Computed properties of FeNiTi2O6 (R3)

The starting structure is that of NiTiO3 (R-3), with 1/2 of the Ni replaced by Fe in one ordered arrangement.

We optimised the atoms and lattice with plane-wave PBE in VASP, keeping the symmetry. For comparison we relaxed it with the machine-learned potential SevenNet-0.

Computing times, on virtual CPUs of a shared server
Method | k-points | One run
PBE (VASP) | 6×6×6 | 3.5 min on 4 CPUs
HSE06 (VASP) | 3×3×3 | 12 min on 12 CPUs
SevenNet-0 | n/a | under 1 s on 1 CPU
One run is the wall time to compute the 10-atom cell from scratch, at fixed geometry with those k-points, plus any analysis of its bands, orbitals and charges, which differs between methods.

PBE often misses the gap of magnetic compounds like this one. Bulk FeNiTi2O6 was computed with parallel spins. At its relaxed geometry under PBE, one antiparallel start ends about 25 meV per magnetic atom higher, and no other order was tried.

Property | Method and value
Formation energy (eV/atom) | PBE gives −2.154
Spin moment per atom (μB) | PBE gives 0.60
Volume per atom (Å³) | PBE gives 10.40, SevenNet-0 gives 10.65
Bulk modulus (GPa) | SevenNet-0 gives 131

It has no band gap in PBE. Local-orbital PBE in the program CP2K has no result, as it didn't converge within the allowed steps.

At 0 K, SevenNet-0 finds no imaginary vibration in a supercell of 80 atoms.

data_FeNiTi2O6
_symmetry_space_group_name_H-M 'R3'
_symmetry_Int_Tables_number 146
_cell_length_a 5.091
_cell_length_b 5.091
_cell_length_c 13.899
_cell_angle_alpha 90
_cell_angle_beta 90
_cell_angle_gamma 120
loop_
_atom_site_label
_atom_site_fract_x
_atom_site_fract_y
_atom_site_fract_z
O1 0.3183 0.0159 0.2464
O2 0.3491 0.3183 0.0858
Ti1 0 0 0.1476
Ti2 0 0 0.8541
Fe1 0 0 0.3516
Ni1 0 0 0.6502

Ti has 6 O at 1.89 to 2.12 Å; Fe has 6 O at 2.04 to 2.15 Å; Ni has 6 O at 2.06 to 2.12 Å.